Crystal record: Fe2Se3 (R-3)

This crystal was modelled from V2Se3 (R-3) by replacing V by Fe.

PBEsol: plane-wave DFT (VASP), gave the structure
PET-OMat-S: machine-learned potential, relaxed for itself

Computing times, on virtual CPUs of a shared AMD EPYC server
Method | k-points | One run
PBEsol (VASP) | 6×6×6 | not given
r2SCAN (GPAW) | 6×6×6 | 23 min on 8 CPUs
PET-OMat-S | n/a | under 1 s on 1 CPU
PBEsol+DMFT (w2dynamics) | 8×8×8 | not given
One run is the wall time to compute the 10-atom cell from scratch, at fixed geometry with those k-points, plus any analysis of its bands, orbitals and charges, which differs between methods. DMFT's k-points and times are for primitive cells, which can have fewer atoms, and one run covers its bands and all the iterations of its loop.

The density of states is a broadened average over interpolated bands, and can be 20% or more from the value at the Fermi level itself. The spins were started parallel, and another order may lie lower.

Formation energy (eV/atom): PBEsol gives −0.292, PET-OMat-S gives −0.214
Spin moment per atom (μB): PBEsol gives 0.37
Volume per atom (Å³): PBEsol gives 16.05, PET-OMat-S gives 17.28
Density of states at E_F (states/eV per atom): PBEsol gives 1.12

It has no band gap in PBEsol, and the states at the Fermi level are mainly Fe d. The hybrid HSE06 in the program VASP has no result, as it failed a test of convergence. Dynamical mean-field theory (PBEsol+DMFT in w2dynamics; U = 6.6 eV and J = 0.82 eV on Fe d; a static U of 3 eV on Se p) describes the paramagnet at 600 K. Such results depend on U and J, and some true Mott insulators stay metals. The paramagnet is a metal whose quasiparticles are damped, so its mass enhancement is rough. It has a mass enhancement of 2.0 and unscreened d moments of up to 1.0 μB.

At 0 K, PET-OMat-S finds almost no stiffness against one strain.

The crystal is trigonal (R-3). Its primitive cell in extended XYZ format, in Å:
10
Lattice="3.0311 1.75 5.0428 -3.0311 1.75 5.0428 0 -3.5 5.0428" pbc="T T T"
Fe 0 0 0
Fe 0 0 7.564
Fe 0 0 12.587
Fe 0 0 2.541
Se -0.967 -1.735 8.816
Se 0.967 1.735 6.312
Se -1.019 1.705 8.816
Se 1.019 -1.705 6.312
Se 1.986 0.03 8.816
Se -1.986 -0.03 6.312